Relaxed structures: RuCo2Ni2

In RuCo2Ni2, a fraction x of the Ru atoms was replaced by Cu. Every composition used one cell of 10 atoms with 2 of these sites, and the atoms and the lattice relaxed.

RuCo2Ni2 (C2/m), spin-polarized, relaxed in r2SCAN:
{"group": "C2/m", "cell": {"a": 4.398, "b": 2.533, "c": 10.34, "beta": 98.2}, "sites": [["Co", "4i", 0.1985, 0, 0.5959], ["Ni", "4i", 0.0968, 0.5, 0.7924], ["Ru", "2a", 0, 0, 0]]}

RuCo2Ni2 (C2/m), spin-polarized, relaxed in PBEsol:
{"group": "C2/m", "cell": {"a": 4.369, "b": 2.523, "c": 10.235, "beta": 98.19}, "sites": [["Co", "4i", 0.1983, 0, 0.5952], ["Ni", "4i", 0.0978, 0.5, 0.7928], ["Ru", "2a", 0, 0, 0]]}

CuRuCo4Ni4 (P2/m), spin-polarized, relaxed in PBEsol:
{"group": "P2/m", "cell": {"a": 4.329, "b": 2.47, "c": 10.264, "beta": 98.39}, "sites": [["Co", "2m", 0.1977, 0, 0.5977], ["Co", "2n", 0.301, 0.5, 0.4057], ["Cu", "1a", 0, 0, 0], ["Ni", "2m", 0.4047, 0, 0.2076], ["Ni", "2n", 0.0965, 0.5, 0.7932], ["Ru", "1e", 0.5, 0.5, 0]]}

CuRuCo4Ni4 (P2/m), spin-polarized, relaxed in HSEsol:
{"group": "P2/m", "cell": {"a": 4.436, "b": 2.433, "c": 10.58, "beta": 99.21}, "sites": [["Co", "2m", 0.1931, 0, 0.6041], ["Co", "2n", 0.3002, 0.5, 0.4013], ["Cu", "1a", 0, 0, 0], ["Ni", "2m", 0.3887, 0, 0.2038], ["Ni", "2n", 0.1044, 0.5, 0.797], ["Ru", "1e", 0.5, 0.5, 0]]}

CuCo2Ni2 (C2/m), spin-polarized, relaxed in r2SCAN:
{"group": "C2/m", "cell": {"a": 4.282, "b": 2.471, "c": 10.253, "beta": 97.93}, "sites": [["Co", "4i", 0.1994, 0, 0.5983], ["Cu", "2a", 0, 0, 0], ["Ni", "4i", 0.0985, 0.5, 0.7962]]}

CuCo2Ni2 (C2/m), spin-polarized, relaxed in PBEsol:
{"group": "C2/m", "cell": {"a": 4.259, "b": 2.459, "c": 10.172, "beta": 98.09}, "sites": [["Co", "4i", 0.199, 0, 0.5973], ["Cu", "2a", 0, 0, 0], ["Ni", "4i", 0.0985, 0.5, 0.7957]]}
